Relaxed structures: Ca2ZrSnN4

In Ca2ZrSnN4, a fraction x of the N atoms was replaced by P. Every composition used one cell of 8 atoms with 4 of these sites, and the atoms and the lattice relaxed.

Ca2ZrSnN4 (P2/m), relaxed in r2SCAN (VASP):
{"group": "P2/m", "cell": {"a": 5.761, "b": 3.3, "c": 5.947, "beta": 109.77}, "sites": [["Ca", "1a", 0, 0, 0], ["Ca", "1e", 0.5, 0.5, 0], ["N", "2m", 0.231, 0, 0.7204], ["N", "2n", 0.2627, 0.5, 0.2848], ["Sn", "1g", 0.5, 0, 0.5], ["Zr", "1f", 0, 0.5, 0.5]]}

Ca2ZrSnN4 (P2/m), relaxed in PBEsol (VASP):
{"group": "P2/m", "cell": {"a": 5.736, "b": 3.282, "c": 5.912, "beta": 109.93}, "sites": [["Ca", "1a", 0, 0, 0], ["Ca", "1e", 0.5, 0.5, 0], ["N", "2m", 0.23, 0, 0.7223], ["N", "2n", 0.2613, 0.5, 0.2833], ["Sn", "1g", 0.5, 0, 0.5], ["Zr", "1f", 0, 0.5, 0.5]]}

Ca2ZrSnN4 (P2/m), relaxed in GAM (VASP):
{"group": "P2/m", "cell": {"a": 5.85, "b": 3.323, "c": 6.016, "beta": 110.22}, "sites": [["Ca", "1a", 0, 0, 0], ["Ca", "1e", 0.5, 0.5, 0], ["N", "2m", 0.2281, 0, 0.722], ["N", "2n", 0.2622, 0.5, 0.2849], ["Sn", "1g", 0.5, 0, 0.5], ["Zr", "1f", 0, 0.5, 0.5]]}

Ca2ZrSnPN3 (Pm), relaxed in PBEsol (VASP):
{"group": "Pm", "cell": {"a": 6.273, "b": 3.363, "c": 6.306, "beta": 110.32}, "sites": [["Ca", "1a", 0.0502, 0, 0.0314], ["Ca", "1b", 0.0131, 0.5, 0.5312], ["N", "1a", 0.2687, 0, 0.7788], ["N", "1b", 0.2652, 0.5, 0.2982], ["N", "1b", 0.6968, 0.5, 0.7251], ["P", "1a", 0.7248, 0, 0.23], ["Sn", "1a", 0.4857, 0, 0.4822], ["Zr", "1b", 0.4955, 0.5, 0.923]]}

Ca2ZrSnPN3 (Pm), relaxed in GAM (VASP):
{"group": "Pm", "cell": {"a": 6.475, "b": 3.381, "c": 6.513, "beta": 112.27}, "sites": [["Ca", "1a", 0.0425, 0, 0.0266], ["Ca", "1b", 0.024, 0.5, 0.5265], ["N", "1a", 0.265, 0, 0.7941], ["N", "1b", 0.2651, 0.5, 0.3057], ["N", "1b", 0.6886, 0.5, 0.7284], ["P", "1a", 0.7236, 0, 0.2301], ["Sn", "1a", 0.4971, 0, 0.4689], ["Zr", "1b", 0.4941, 0.5, 0.9197]]}

Ca2ZrSnP2N2 (P2/m), unstable to distortion according to a learned potential, relaxed in PBEsol (VASP):
{"group": "P2/m", "cell": {"a": 6.472, "b": 3.553, "c": 6.556, "beta": 110.43}, "sites": [["Ca", "1a", 0, 0, 0], ["Ca", "1e", 0.5, 0.5, 0], ["N", "2m", 0.2035, 0, 0.7039], ["P", "2n", 0.2617, 0.5, 0.2682], ["Sn", "1g", 0.5, 0, 0.5], ["Zr", "1f", 0, 0.5, 0.5]]}

Ca2ZrSnP2N2 (P2/m), unstable to distortion according to a learned potential, relaxed in GAM (VASP):
{"group": "P2/m", "cell": {"a": 6.592, "b": 3.581, "c": 6.646, "beta": 110.88}, "sites": [["Ca", "1a", 0, 0, 0], ["Ca", "1e", 0.5, 0.5, 0], ["N", "2m", 0.1989, 0, 0.709], ["P", "2n", 0.2659, 0.5, 0.2734], ["Sn", "1g", 0.5, 0, 0.5], ["Zr", "1f", 0, 0.5, 0.5]]}

Ca2ZrSnP3N (Pm), relaxed in PBEsol (VASP):
{"group": "Pm", "cell": {"a": 6.838, "b": 3.602, "c": 6.898, "beta": 111.17}, "sites": [["Ca", "1a", 0.9944, 0, 0.0115], ["Ca", "1b", 0.9709, 0.5, 0.4718], ["N", "1a", 0.7304, 0, 0.1747], ["P", "1a", 0.2579, 0, 0.7768], ["P", "1b", 0.3001, 0.5, 0.2576], ["P", "1b", 0.7287, 0.5, 0.7341], ["Sn", "1a", 0.4614, 0, 0.5385], ["Zr", "1b", 0.5562, 0.5, 0.0351]]}

Ca2ZrSnP3N (Pm), relaxed in GAM (VASP):
{"group": "Pm", "cell": {"a": 6.932, "b": 3.663, "c": 6.98, "beta": 111.87}, "sites": [["Ca", "1a", 0.9968, 0, 0.0101], ["Ca", "1b", 0.9769, 0.5, 0.4815], ["N", "1a", 0.7268, 0, 0.1669], ["P", "1a", 0.2573, 0, 0.7701], ["P", "1b", 0.3037, 0.5, 0.2654], ["P", "1b", 0.7232, 0.5, 0.7323], ["Sn", "1a", 0.4587, 0, 0.5416], ["Zr", "1b", 0.5566, 0.5, 0.032]]}

Ca2ZrSnP4 (P2/m), relaxed in PBEsol (VASP):
{"group": "P2/m", "cell": {"a": 6.883, "b": 3.804, "c": 6.931, "beta": 109.27}, "sites": [["Ca", "1a", 0, 0, 0], ["Ca", "1e", 0.5, 0.5, 0], ["P", "2m", 0.2334, 0, 0.7289], ["P", "2n", 0.2557, 0.5, 0.2805], ["Sn", "1g", 0.5, 0, 0.5], ["Zr", "1f", 0, 0.5, 0.5]]}

Ca2ZrSnP4 (P2/m), relaxed in GAM (VASP):
{"group": "P2/m", "cell": {"a": 6.944, "b": 3.845, "c": 7.049, "beta": 110.02}, "sites": [["Ca", "1a", 0, 0, 0], ["Ca", "1e", 0.5, 0.5, 0], ["P", "2m", 0.2307, 0, 0.7288], ["P", "2n", 0.2603, 0.5, 0.2851], ["Sn", "1g", 0.5, 0, 0.5], ["Zr", "1f", 0, 0.5, 0.5]]}
